Relaxed structures: InCdBr3

In InCdBr3, one Br atom in 24 (2-fold site) was replaced by S, Se or Te. All runs used one cell of 40 atoms, in which the atoms and the lattice relaxed.

InCdBr3 (Pnma), relaxed in HSE06:
{"group": "Pnma", "cell": {"a": 9.905, "b": 4.151, "c": 15.71}, "sites": [["Br", "4c", 0.0185, 0.25, 0.8984], ["Br", "4c", 0.171, 0.25, 0.4948], ["Br", "4c", 0.2223, 0.75, 0.7082], ["Cd", "4c", 0.1637, 0.25, 0.0513], ["In", "4c", 0.0089, 0.75, 0.3262]]}

S substituting for Br (2-fold site) in InCdBr3 (Pnma), 1 in 24, spin-polarized, relaxed in HSE06:
40
Lattice="0 -8.2582 0 9.8922 0 -0.0931 -0.1475 4.1291 15.7165" pbc="T T T"
Br 3.265 -5.154 0.237
Br 3.265 -1.04 0.237
Cd 8.157 -5.092 0.544
Cd 8.157 -1.102 0.544
Br 0.002 -7.226 1.542
Br 0.133 -3.097 1.61
In 5.4 -3.097 1.91
In 4.292 -7.226 2.882
Br 6.86 -5.121 3.086
Br 6.86 -1.072 3.086
Br 2.094 -5.173 4.583
Br 2.094 -1.02 4.583
In 9.726 -3.097 5.037
In 9.739 1.032 5.129
Br 5.057 -3.097 6.245
Br 5.058 1.032 6.215
Cd 3.286 -5.148 7.042
Cd 3.286 -1.046 7.042
Br 8.132 -5.166 7.715
Br 8.132 -1.028 7.715
Br 1.613 -3.097 7.908
Br 1.623 1.032 7.909
Cd 6.491 -3.097 8.627
Cd 6.515 1.032 8.648
Br 4.703 -5.182 9.445
Br 4.703 -1.012 9.445
In 0.072 -5.142 10.634
In 0.072 -1.051 10.634
Br 7.64 -3.097 11.076
Br 7.697 1.032 11.089
Br 2.667 1.032 12.546
Br 2.758 -3.097 12.582
In 5.057 -0.972 13.073
In 5.057 3.036 13.073
Br 9.644 -1.032 13.975
Br 9.644 3.096 13.975
Cd 1.476 -3.097 14.957
Cd 1.492 1.032 14.981
Br 6.435 -3.097 15.416
S 6.538 1.032 15.491

S substituting for Br (2-fold site) in InCdBr3 (Pnma), 1 in 24, spin-polarized, relaxed in PBEsol:
40
Lattice="0 -8.1064 0 9.4249 0 -0.081 -0.1273 4.0532 15.1147" pbc="T T T"
Br 3.175 -5.039 0.247
Br 3.175 -1.041 0.247
Cd 7.75 -4.991 0.632
Cd 7.75 -1.089 0.632
Br 0.052 -7.093 1.56
Br 0.173 -3.04 1.618
In 4.937 -3.04 1.899
In 3.975 -7.093 2.782
Br 6.512 -5.042 3.122
Br 6.512 -1.037 3.122
Br 1.879 -5.072 4.315
Br 1.879 -1.008 4.315
In 8.988 -3.04 4.848
In 9.04 1.013 4.861
Br 4.83 -3.04 5.935
Br 4.839 1.013 5.922
Cd 3.08 -5.059 6.724
Cd 3.08 -1.021 6.724
Br 7.811 -5.064 7.38
Br 7.811 -1.016 7.38
Br 1.454 -3.04 7.649
Br 1.451 1.013 7.654
Cd 6.198 -3.04 8.346
Cd 6.238 1.013 8.364
Br 4.439 -5.09 9.153
Br 4.439 -0.99 9.153
In 0.349 -5.024 10.245
In 0.349 -1.055 10.245
Br 7.454 1.013 10.749
Br 7.321 -3.04 10.773
Br 2.591 1.013 11.906
Br 2.746 -3.04 11.997
In 5.102 -0.922 12.505
In 5.102 2.949 12.505
Br 9.158 -1.026 13.394
Br 9.158 3.053 13.394
Cd 1.454 -3.04 14.329
Cd 1.442 1.013 14.32
Br 6.072 -3.04 14.841
S 6.185 1.013 14.89

S substituting for Br (2-fold site) in InCdBr3 (Pnma), 1 in 24, spin-polarized, relaxed in r2SCAN:
40
Lattice="0 -8.204 0 9.6898 0 -0.0668 -0.1046 4.102 15.506" pbc="T T T"
Br 3.226 -5.107 0.233
Br 3.226 -1.046 0.233
Cd 7.982 -5.055 0.625
Cd 7.982 -1.098 0.625
Br 0.041 -7.179 1.571
Br 0.162 -3.077 1.628
In 5.188 -3.077 1.97
In 4.186 -7.179 2.822
Br 6.71 -5.093 3.152
Br 6.71 -1.06 3.152
Br 2.024 -5.128 4.46
Br 2.024 -1.025 4.46
In 9.431 -3.077 4.995
In 9.47 1.026 5.028
Br 4.994 -3.077 6.124
Br 4.999 1.025 6.103
Cd 3.223 -5.117 6.913
Cd 3.223 -1.036 6.913
Br 8.015 -5.127 7.622
Br 8.015 -1.026 7.622
Br 1.56 -3.077 7.802
Br 1.562 1.026 7.798
Cd 6.374 -3.077 8.555
Cd 6.404 1.026 8.569
Br 4.589 -5.148 9.362
Br 4.589 -1.005 9.362
In 0.196 -5.095 10.488
In 0.196 -1.058 10.488
Br 7.528 -3.077 11.003
Br 7.626 1.026 10.99
Br 2.677 1.026 12.306
Br 2.802 -3.077 12.374
In 5.098 -0.95 12.893
In 5.098 3.001 12.893
Br 9.445 -1.033 13.787
Br 9.445 3.084 13.787
Cd 1.498 -3.077 14.732
Cd 1.494 1.026 14.73
Br 6.299 -3.077 15.269
S 6.395 1.026 15.34

Se substituting for Br (2-fold site) in InCdBr3 (Pnma), 1 in 24, spin-polarized, relaxed in HSE06:
40
Lattice="0 -8.2827 0 9.9489 0 -0.0656 -0.1053 4.1414 15.6782" pbc="T T T"
Br 3.246 -5.195 0.223
Br 3.246 -1.017 0.223
Cd 8.219 -5.139 0.592
Cd 8.219 -1.073 0.592
Br 0 -7.247 1.552
Br 0.129 -3.106 1.616
In 5.464 -3.106 2.071
In 4.387 -7.247 2.837
Br 6.954 -5.139 3.165
Br 6.954 -1.073 3.165
Br 2.16 -5.192 4.567
Br 2.16 -1.02 4.567
In 9.854 -3.106 5.054
In 9.858 1.035 5.15
Br 5.111 -3.106 6.231
Br 5.111 1.035 6.213
Cd 3.338 -5.163 7.031
Cd 3.338 -1.049 7.031
Br 8.197 -5.186 7.704
Br 8.197 -1.026 7.704
Br 1.664 -3.106 7.897
Br 1.675 1.035 7.892
Cd 6.562 -3.106 8.603
Cd 6.572 1.035 8.633
Br 4.763 -5.187 9.425
Br 4.763 -1.025 9.425
In 0.069 -5.18 10.604
In 0.069 -1.032 10.604
Br 7.731 -3.106 11.047
Br 7.716 1.035 11.088
Br 2.716 -3.106 12.481
Br 2.745 1.035 12.534
In 5.057 -1.03 13.024
In 5.057 3.101 13.024
Br 9.735 -1.03 13.971
Br 9.735 3.101 13.971
Cd 1.514 -3.106 14.899
Cd 1.54 1.035 14.961
Se 6.549 1.035 15.419
Br 6.495 -3.106 15.466

Se substituting for Br (2-fold site) in InCdBr3 (Pnma), 1 in 24, spin-polarized, relaxed in PBEsol:
40
Lattice="0 -8.1306 0 9.4582 0 -0.0589 -0.0938 4.0653 15.0848" pbc="T T T"
Br 3.156 -5.078 0.253
Br 3.156 -1.02 0.253
Cd 7.787 -5.03 0.669
Cd 7.787 -1.068 0.669
Br 0.045 -7.114 1.565
Br 0.161 -3.049 1.62
In 4.952 -3.049 2.054
In 4.06 -7.114 2.752
Br 6.58 -5.059 3.183
Br 6.58 -1.039 3.183
Br 1.935 -5.083 4.292
Br 1.935 -1.015 4.292
In 9.088 -3.049 4.863
In 9.129 1.016 4.876
Br 4.864 -3.049 5.918
Br 4.874 1.016 5.925
Cd 3.114 -5.07 6.71
Cd 3.114 -1.028 6.71
Br 7.859 -5.089 7.37
Br 7.859 -1.009 7.37
Br 1.492 1.016 7.628
Br 1.488 -3.049 7.651
Cd 6.257 -3.049 8.319
Cd 6.273 1.016 8.354
Br 4.484 -5.088 9.131
Br 4.484 -1.01 9.131
In 0.338 -5.08 10.223
In 0.338 -1.018 10.223
Br 7.425 -3.049 10.731
Br 7.414 1.016 10.771
Br 2.683 -3.049 11.907
Br 2.694 1.016 11.916
In 5.091 -0.997 12.461
In 5.091 3.03 12.461
Br 9.229 -1.019 13.391
Br 9.229 3.052 13.391
Cd 1.485 -3.049 14.293
Cd 1.491 1.016 14.31
Se 6.155 1.016 14.815
Br 6.111 -3.049 14.882

Se substituting for Br (2-fold site) in InCdBr3 (Pnma), 1 in 24, spin-polarized, relaxed in r2SCAN:
40
Lattice="0 -8.2226 0 9.7465 0 -0.0445 -0.0712 4.1113 15.4815" pbc="T T T"
Br 3.206 -5.149 0.216
Br 3.206 -1.018 0.216
Cd 8.044 -5.092 0.668
Cd 8.044 -1.075 0.668
Br 0.037 -7.195 1.576
Br 0.157 -3.083 1.635
In 5.252 -3.083 2.132
In 4.269 -7.195 2.776
Br 6.802 -5.109 3.224
Br 6.802 -1.058 3.224
Br 2.086 -5.138 4.449
Br 2.086 -1.029 4.449
In 9.556 -3.083 5.015
In 9.586 1.028 5.05
Br 5.044 -3.083 6.117
Br 5.046 1.028 6.11
Cd 3.271 -5.127 6.909
Cd 3.271 -1.04 6.909
Br 8.08 -5.148 7.616
Br 8.08 -1.019 7.616
Br 1.604 -3.083 7.803
Br 1.611 1.028 7.78
Cd 6.449 -3.083 8.536
Cd 6.455 1.028 8.563
Br 4.648 -5.144 9.349
Br 4.648 -1.023 9.349
In 0.188 -5.146 10.469
In 0.188 -1.021 10.469
Br 7.644 -3.083 10.969
Br 7.612 1.028 11.009
Br 2.735 -3.083 12.276
Br 2.768 1.028 12.311
In 5.085 -1.02 12.852
In 5.085 3.075 12.852
Br 9.527 -1.024 13.785
Br 9.527 3.079 13.785
Cd 1.518 -3.083 14.684
Cd 1.536 1.028 14.723
Br 6.358 -3.083 15.323
Se 6.394 1.028 15.277

Te substituting for Br (2-fold site) in InCdBr3 (Pnma), 1 in 24, spin-polarized, relaxed in HSE06:
40
Lattice="0 -8.3144 0 10.0683 0 0.0056 0.0046 4.1572 15.5883" pbc="T T T"
Br 3.207 -5.261 0.16
Br 3.207 -0.975 0.16
Cd 8.337 -5.186 0.708
Cd 8.337 -1.05 0.708
Br 10.067 -7.275 1.545
Br 0.151 -3.118 1.61
In 5.643 -3.118 2.527
In 4.641 -7.275 2.713
Br 7.226 -5.196 3.362
Br 7.226 -1.04 3.362
Br 2.312 -5.214 4.527
Br 2.312 -1.022 4.527
In 0.067 -3.118 5.077
In 0.047 1.039 5.177
Br 5.241 -3.118 6.191
Br 5.235 1.039 6.211
Cd 3.455 -5.188 7
Cd 3.455 -1.048 7
Br 8.344 -5.212 7.694
Br 8.344 -1.023 7.694
Br 1.792 -3.118 7.864
Br 1.799 1.039 7.869
Cd 6.719 -3.118 8.568
Cd 6.7 1.039 8.607
Br 4.899 -5.184 9.382
Br 4.899 -1.052 9.382
In 0.052 -5.233 10.528
In 0.052 -1.003 10.528
Br 7.897 -3.118 11.014
Br 7.77 1.039 11.09
Br 2.675 -3.118 12.28
Br 2.882 1.039 12.452
In 5.057 -1.118 12.934
In 5.057 3.197 12.934
Br 9.915 -1.018 13.95
Br 9.915 3.097 13.95
Cd 1.575 -3.118 14.75
Cd 1.646 1.039 14.868
Te 6.575 1.039 15.418
Br 6.656 -3.118 15.551

Te substituting for Br (2-fold site) in InCdBr3 (Pnma), 1 in 24, spin-polarized, relaxed in PBEsol:
40
Lattice="0 -8.1526 0 9.4863 0 0.0336 0.048 4.0763 15.0472" pbc="T T T"
Br 3.088 -5.158 0.154
Br 3.088 -0.957 0.154
Cd 7.79 -5.048 0.813
Cd 7.79 -1.066 0.813
Br 0.035 -7.134 1.54
Br 0.18 -3.057 1.615
In 4.273 -7.134 2.639
In 4.924 -3.057 2.728
Br 6.796 -5.131 3.406
Br 6.796 -0.983 3.406
Br 2.131 -5.072 4.233
Br 2.131 -1.043 4.233
In 9.24 -3.057 4.912
In 9.318 1.019 4.869
Br 4.985 -3.057 5.933
Br 4.969 1.019 5.948
Cd 3.208 -5.096 6.709
Cd 3.208 -1.018 6.709
Br 7.978 -5.103 7.391
Br 7.978 -1.012 7.391
Br 1.602 -3.057 7.633
Br 1.59 1.019 7.605
Cd 6.403 -3.057 8.365
Cd 6.374 1.019 8.355
Br 4.6 -5.08 9.12
Br 4.6 -1.034 9.12
In 0.386 -5.123 10.2
In 0.386 -0.992 10.2
Br 7.564 -3.057 10.773
Br 7.442 1.019 10.799
Br 2.695 -3.057 11.751
Br 2.841 1.019 11.877
In 5.11 -1.047 12.493
In 5.11 3.085 12.493
Br 9.315 -0.988 13.435
Br 9.315 3.026 13.435
Cd 1.542 -3.057 14.17
Cd 1.612 1.019 14.27
Br 6.25 -3.057 14.951
Te 6.043 1.019 14.976

Te substituting for Br (2-fold site) in InCdBr3 (Pnma), 1 in 24, spin-polarized, relaxed in r2SCAN:
40
Lattice="0 -8.2449 0 9.8748 0 0.0139 0.0174 4.1225 15.4164" pbc="T T T"
Br 3.17 -5.22 0.156
Br 3.17 -0.964 0.156
Cd 8.174 -5.13 0.774
Cd 8.174 -1.053 0.774
Br 0.043 -7.214 1.565
Br 0.183 -3.092 1.634
In 5.427 -3.092 2.57
In 4.499 -7.214 2.671
Br 7.066 -5.162 3.396
Br 7.066 -1.022 3.396
Br 2.231 -5.152 4.414
Br 2.231 -1.032 4.414
In 9.836 -3.092 5.041
In 9.849 1.031 5.082
Br 5.161 -3.092 6.09
Br 5.155 1.031 6.118
Cd 3.373 -5.144 6.891
Cd 3.373 -1.04 6.891
Br 8.225 -5.169 7.606
Br 8.225 -1.015 7.606
Br 1.712 -3.092 7.791
Br 1.716 1.031 7.759
Cd 6.611 -3.092 8.511
Cd 6.578 1.031 8.542
Br 4.78 -5.131 9.312
Br 4.78 -1.052 9.312
In 0.164 -5.21 10.42
In 0.164 -0.974 10.42
Br 7.834 -3.092 10.939
Br 7.641 1.031 11.023
Br 2.651 -3.092 12.078
Br 2.91 1.031 12.26
In 5.072 -1.124 12.779
In 5.072 3.185 12.779
Br 9.701 -1 13.776
Br 9.701 3.061 13.776
Cd 1.555 -3.092 14.548
Cd 1.633 1.031 14.662
Te 6.412 1.031 15.277
Br 6.525 -3.092 15.395
